Relaxed structures: Al2PN

Films of Al2PN with (010) faces were cut to different thicknesses. Each has the bulk's composition, and bare surfaces. Indices refer to the conventional cell of the ordered crystal (Cm). The in-plane lattice was held at the bulk's, and all atoms relaxed.

The (010) surface of Al2PN (Cm), 5.2 Å film, relaxed in r2SCAN (VASP):
12
Lattice="5.5904 0.0032 0 -0.0187 6.0569 0 0 0 17.0117" pbc="T T F"
P 3.44 1.082 6.356
Al 0.009 0.589 6.859
N 0.747 5.031 7.03
Al 2.543 5.133 7.127
P 0.72 2.071 8.506
Al 3.099 2.219 8.506
N 3.483 4.153 8.506
Al 5.495 4.241 8.506
Al 2.543 5.133 9.884
N 0.747 5.031 9.982
Al 0.009 0.589 10.153
P 3.44 1.082 10.656

The (010) surface of Al2PN (Cm), 5.2 Å film, relaxed in PBEsol (VASP):
12
Lattice="5.5804 0.0004 0 -0.0217 6.0628 0 0 0 17.0117" pbc="T T F"
P 3.418 1.095 6.34
Al 0.008 0.589 6.854
N 0.738 5.023 7.015
Al 2.539 5.142 7.131
P 0.724 2.073 8.506
Al 3.122 2.207 8.506
N 3.48 4.153 8.506
Al 5.479 4.246 8.506
Al 2.539 5.142 9.88
N 0.738 5.023 9.996
Al 0.008 0.589 10.158
P 3.418 1.095 10.672

The (010) surface of Al2PN (Cm), 10.4 Å film, relaxed in r2SCAN (VASP):
24
Lattice="5.5904 0.0032 0 -0.0187 6.0569 0 0 0 22.1952" pbc="T T F"
P 3.427 1.081 6.207
Al 5.52 0.647 6.955
N 0.741 5.142 7.242
Al 2.535 5.259 7.236
Al 3.033 2.281 8.256
N 3.467 4.143 8.452
P 0.694 2.099 8.554
Al 5.439 4.272 8.599
Al 2.588 4.834 10.051
P 3.495 0.935 10.177
N 0.679 4.919 10.24
Al 0.247 0.747 10.476
Al 0.237 3.775 11.719
N 0.689 1.891 11.955
P 3.486 3.963 12.018
Al 2.597 1.806 12.144
Al 5.448 1.244 13.596
P 0.685 5.128 13.641
N 3.476 1.115 13.744
Al 3.023 5.309 13.939
N 0.751 2.114 14.954
Al 2.544 2.231 14.959
Al 5.511 3.675 15.241
P 3.417 4.11 15.988

The (010) surface of Al2PN (Cm), 10.4 Å film, relaxed in PBEsol (VASP):
24
Lattice="5.5804 0.0004 0 -0.0217 6.0628 0 0 0 22.1952" pbc="T T F"
P 3.407 1.099 6.175
Al 5.501 0.65 6.955
N 0.733 5.144 7.233
Al 2.531 5.293 7.254
Al 3.042 2.281 8.239
N 3.463 4.147 8.448
P 0.695 2.101 8.567
Al 5.422 4.277 8.601
Al 2.581 4.818 10.052
P 3.488 0.926 10.161
N 0.673 4.912 10.24
Al 0.255 0.73 10.479
Al 0.244 3.761 11.716
N 0.684 1.881 11.955
P 3.477 3.957 12.034
Al 2.591 1.787 12.143
Al 5.433 1.246 13.594
P 0.684 5.133 13.628
N 3.474 1.115 13.747
Al 3.032 5.313 13.956
Al 2.542 2.262 14.941
N 0.744 2.113 14.962
Al 5.49 3.682 15.24
P 3.396 4.131 16.02

The (010) surface of Al2PN (Cm), 15.6 Å film, relaxed in r2SCAN (VASP):
36
Lattice="5.5904 0.0032 0 -0.0187 6.0569 0 0 0 27.3787" pbc="T T F"
P 3.428 1.127 6.206
Al 5.505 0.693 7.006
Al 2.529 5.294 7.206
N 0.735 5.186 7.265
Al 3.019 2.313 8.26
N 3.457 4.175 8.41
P 0.684 2.133 8.626
Al 5.422 4.308 8.616
Al 2.562 4.871 9.994
P 3.478 0.959 10.178
N 0.667 4.951 10.262
Al 0.226 0.765 10.55
Al 0.241 3.784 11.737
P 3.493 3.934 11.875
N 0.682 1.897 12.076
Al 2.598 1.828 12.169
N 3.466 1.069 13.689
Al 5.424 1.225 13.689
P 0.662 5.052 13.689
Al 2.995 5.289 13.689
Al 2.598 1.828 15.21
N 0.682 1.897 15.303
P 3.493 3.934 15.504
Al 0.241 3.784 15.642
Al 0.226 0.765 16.829
N 0.667 4.951 17.116
P 3.478 0.959 17.201
Al 2.562 4.871 17.385
P 0.684 2.133 18.752
Al 5.422 4.308 18.763
N 3.457 4.175 18.969
Al 3.019 2.313 19.119
N 0.735 5.186 20.114
Al 2.529 5.294 20.173
Al 5.505 0.693 20.373
P 3.428 1.127 21.172

The (010) surface of Al2PN (Cm), 15.6 Å film, relaxed in PBEsol (VASP):
36
Lattice="5.5804 0.0004 0 -0.0217 6.0628 0 0 0 27.3787" pbc="T T F"
P 3.411 1.154 6.17
Al 5.484 0.705 7.014
Al 2.526 5.333 7.214
N 0.727 5.198 7.261
Al 3.028 2.318 8.241
N 3.452 4.184 8.397
P 0.685 2.143 8.647
Al 5.403 4.32 8.619
Al 2.55 4.863 9.981
P 3.471 0.955 10.159
N 0.659 4.95 10.263
Al 0.231 0.752 10.557
Al 0.253 3.768 11.73
P 3.486 3.925 11.867
N 0.677 1.884 12.08
Al 2.591 1.812 12.167
N 3.463 1.063 13.689
Al 5.409 1.217 13.689
P 0.651 5.044 13.689
Al 2.998 5.282 13.689
Al 2.591 1.812 15.212
N 0.677 1.884 15.299
P 3.486 3.925 15.511
Al 0.253 3.768 15.649
Al 0.231 0.752 16.822
N 0.659 4.95 17.115
P 3.471 0.955 17.219
Al 2.55 4.863 17.397
P 0.685 2.143 18.732
Al 5.403 4.32 18.76
N 3.452 4.184 18.982
Al 3.028 2.318 19.138
N 0.727 5.198 20.118
Al 2.526 5.333 20.164
Al 5.484 0.705 20.365
P 3.411 1.154 21.208
